Relaxed structures: LiBaP

Biaxial strain was applied to LiBaP in the (0001) plane. Positive strain is tensile. Indices refer to the conventional cell of the ordered crystal (P-62m). The atoms and the rest of the lattice relaxed, so that the only stress is the imposed one.

LiBaP (P-62m), +0.8% biaxial strain in the (0001) plane, relaxed in PBEsol:
{"group": "P-62m", "cell": {"a": 7.613, "c": 4.495}, "sites": [["Ba", "3g", 0, 0.582, 0.5], ["Li", "3f", 0, 0.2338, 0], ["P", "1b", 0, 0, 0.5], ["P", "2c", "1/3", "2/3", 0]]}

LiBaP (P-62m), +1.6% biaxial strain in the (0001) plane, relaxed in PBEsol:
{"group": "P-62m", "cell": {"a": 7.674, "c": 4.469}, "sites": [["Ba", "3g", 0, 0.5822, 0.5], ["Li", "3f", 0, 0.2314, 0], ["P", "1b", 0, 0, 0.5], ["P", "2c", "1/3", "2/3", 0]]}

LiBaP (P-62m), +2.4% biaxial strain in the (0001) plane, relaxed in PBEsol:
{"group": "P-62m", "cell": {"a": 7.734, "c": 4.443}, "sites": [["Ba", "3g", 0, 0.5822, 0.5], ["Li", "3f", 0, 0.2289, 0], ["P", "1b", 0, 0, 0.5], ["P", "2c", "1/3", "2/3", 0]]}

LiBaP (P-62m), +2.4% biaxial strain in the (0001) plane, other dimensions held, relaxed in PBEsol:
{"group": "P-62m", "cell": {"a": 7.734, "c": 4.522}, "sites": [["Ba", "3g", 0, 0.5824, 0.5], ["Li", "3f", 0, 0.2319, 0], ["P", "1b", 0, 0, 0.5], ["P", "2c", "1/3", "2/3", 0]]}
